Relaxed structures: HfZr2S3Se3

Sheets with different numbers of (0001) layers were taken from layered HfZr2S3Se3, stacked as in the bulk. Each sheet stands free in vacuum, and its atoms and in-plane lattice relaxed.

HfZr2S3Se3 (R3), relaxed in HSE06+D3 (VASP):
{"group": "R3", "cell": {"a": 6.413, "c": 18.543}, "sites": [["Hf", "3a", 0, 0, 0.3298], ["S", "9b", 0, 0.6706, 0.2546], ["Se", "9b", 0.0015, 0.3349, 0.0828], ["Zr", "3a", 0, 0, 0.6623], ["Zr", "3a", 0, 0, 0.9956]]}

HfZr2S3Se3 (R3), relaxed in rVV10 (our DFT code):
{"group": "R3", "cell": {"a": 6.496, "c": 18.058}, "sites": [["Hf", "3a", 0, 0, 0.3293], ["S", "9b", 0, 0.6702, 0.2512], ["Se", "9b", 0.0012, 0.3346, 0.0867], ["Zr", "3a", 0, 0, 0.6618], ["Zr", "3a", 0, 0, 0.9951]]}

A sheet of HfZr2S3Se3 (R3), 1 layer, relaxed in HSE06+D3 (VASP):
9
Lattice="6.4237 0 0 -3.2118 5.5631 0 0 0 16.049" pbc="T T F"
S 1.058 1.877 6.522
S -2.115 3.709 6.522
S 1.058 5.541 6.522
Zr 0 0 7.901
Zr 3.212 1.854 7.901
Hf 0 3.709 7.919
Se -1.066 1.863 9.519
Se 2.132 3.709 9.519
Se -1.066 5.555 9.519

A sheet of HfZr2S3Se3 (R3), 1 layer, relaxed in rVV10 (our DFT code):
9
Lattice="6.5014 0 0 -3.2507 5.6304 0 0 0 16.049" pbc="T T F"
S 1.072 1.897 6.503
S -2.144 3.754 6.503
S 1.072 5.61 6.503
Zr 0 0 7.892
Zr 3.251 1.877 7.892
Hf 0 3.754 7.91
Se -1.08 1.883 9.547
Se 2.16 3.754 9.547
Se -1.08 5.624 9.547

A sheet of HfZr2S3Se3 (R3), 1 layer, relaxed in r2SCAN+D3(BJ) (our DFT code):
9
Lattice="6.4478 0 0 -3.2239 5.5839 0 0 0 16.049" pbc="T T F"
S 1.062 1.883 6.522
S -2.124 3.723 6.522
S 1.062 5.562 6.522
Zr 0 0 7.9
Zr 3.224 1.861 7.9
Hf 0 3.723 7.918
Se -1.07 1.87 9.52
Se 2.14 3.723 9.52
Se -1.07 5.576 9.52

A sheet of HfZr2S3Se3 (R3), 2 layers, relaxed in HSE06+D3 (VASP):
18
Lattice="6.4175 0 0 -3.2088 5.5578 0 0 0 22.0687" pbc="T T F"
S 1.057 1.875 6.419
S -2.114 3.705 6.419
S 1.057 5.536 6.419
Zr 0 0 7.801
Zr 3.209 1.853 7.801
Hf 0 3.705 7.816
Se -1.065 1.861 9.416
Se 2.129 3.705 9.416
Se -1.065 5.549 9.416
S 4.304 0 12.645
S 1.057 1.831 12.645
S -2.152 3.727 12.645
Hf 0 0 14.04
Zr 3.209 1.853 14.023
Zr 0 3.705 14.024
Se 2.129 0 15.642
Se -1.065 1.844 15.642
Se 2.144 3.714 15.642

A sheet of HfZr2S3Se3 (R3), 2 layers, relaxed in rVV10 (our DFT code):
18
Lattice="6.4984 0 0 -3.2492 5.6278 0 0 0 22.0687" pbc="T T F"
S 1.072 1.896 6.492
S -2.143 3.752 6.492
S 1.072 5.608 6.492
Zr 0 0 7.884
Zr 3.249 1.876 7.884
Hf 0 3.752 7.899
Se -1.079 1.883 9.539
Se 2.158 3.752 9.539
Se -1.079 5.621 9.539
S 4.355 0 12.53
S 1.072 1.856 12.53
S -2.178 3.772 12.53
Hf 0 0 13.94
Zr 3.249 1.876 13.922
Zr 0 3.752 13.923
Se 2.158 0 15.578
Se -1.079 1.869 15.578
Se 2.17 3.759 15.578

A sheet of HfZr2S3Se3 (R3), 2 layers, relaxed in r2SCAN+D3(BJ) (our DFT code):
18
Lattice="6.441 0 0 -3.2205 5.578 0 0 0 22.0687" pbc="T T F"
S 1.061 1.881 6.509
S -2.122 3.719 6.509
S 1.061 5.556 6.509
Zr 0 0 7.891
Zr 3.22 1.859 7.891
Hf 0 3.719 7.904
Se -1.069 1.868 9.508
Se 2.137 3.719 9.508
Se -1.068 5.569 9.508
S 4.32 0 12.553
S 1.061 1.837 12.553
S -2.16 3.741 12.553
Zr 3.22 1.859 13.931
Zr 0 3.719 13.932
Hf 0 0 13.951
Se 2.138 0 15.552
Se -1.069 1.851 15.552
Se 2.152 3.727 15.552

A sheet of HfZr2S3Se3 (R3), 3 layers, relaxed in HSE06+D3 (VASP):
27
Lattice="6.4167 0 0 -3.2083 5.557 0 0 0 28.0884" pbc="T T F"
S 1.057 1.875 6.404
S -2.113 3.705 6.404
S 1.057 5.535 6.404
Zr 0 0 7.786
Zr 3.208 1.852 7.786
Hf 0 3.705 7.8
Se -1.065 1.861 9.399
Se 2.129 3.705 9.399
Se -1.064 5.548 9.399
S 4.303 0 12.544
S 1.057 1.83 12.544
S -2.152 3.727 12.544
Hf 0 0 13.937
Zr 3.208 1.852 13.922
Zr 0 3.705 13.923
Se 2.129 0 15.534
Se -1.065 1.844 15.534
Se 2.144 3.713 15.534
S 4.265 0.022 18.681
S 1.095 1.852 18.681
S 4.265 3.683 18.681
Zr 0 0 20.06
Hf 3.208 1.852 20.076
Zr 0 3.705 20.058
Se 2.144 0.008 21.677
Se 5.338 1.853 21.677
Se 2.144 3.696 21.677

A sheet of HfZr2S3Se3 (R3), 3 layers, relaxed in rVV10 (our DFT code):
27
Lattice="6.498 0 0 -3.249 5.6274 0 0 0 28.0884" pbc="T T F"
S 1.072 1.896 6.501
S -2.143 3.752 6.501
S 1.072 5.608 6.501
Zr 0 0 7.892
Zr 3.249 1.876 7.892
Hf 0 3.752 7.907
Se -1.079 1.883 9.547
Se 2.158 3.752 9.547
Se -1.079 5.621 9.547
S 4.355 0 12.52
S 1.072 1.856 12.52
S -2.177 3.771 12.52
Hf 0 0 13.929
Zr 3.249 1.876 13.914
Zr 0 3.752 13.914
Se 2.158 0 15.568
Se -1.079 1.869 15.568
Se 2.17 3.759 15.568
S 4.321 0.02 18.541
S 1.106 1.876 18.541
S 4.32 3.732 18.541
Zr 0 0 19.934
Zr 0 3.752 19.933
Hf 3.249 1.876 19.952
Se 2.17 0.007 21.589
Se 5.407 1.876 21.589
Se 2.17 3.745 21.589

A sheet of HfZr2S3Se3 (R3), 3 layers, relaxed in r2SCAN+D3(BJ) (our DFT code):
27
Lattice="6.4386 0 0 -3.2193 5.576 0 0 0 28.0884" pbc="T T F"
S 1.06 1.88 6.506
S -2.121 3.717 6.506
S 1.061 5.554 6.506
Zr 0 0 7.889
Zr 3.219 1.859 7.888
Hf 0 3.717 7.901
Se -1.068 1.868 9.506
Se 2.136 3.717 9.506
Se -1.068 5.567 9.506
S 4.318 0 12.542
S 1.061 1.837 12.542
S -2.159 3.739 12.542
Hf 0 0 13.937
Zr 3.219 1.859 13.922
Zr 0 3.717 13.922
Se 2.136 0 15.539
Se -1.068 1.85 15.539
Se 2.151 3.726 15.539
S 4.28 0.022 18.575
S 1.099 1.859 18.575
S 4.28 3.695 18.575
Zr 0 0 19.954
Hf 3.219 1.859 19.973
Zr 0 3.717 19.954
Se 2.151 0.008 21.575
Se 5.356 1.859 21.575
Se 2.151 3.709 21.575
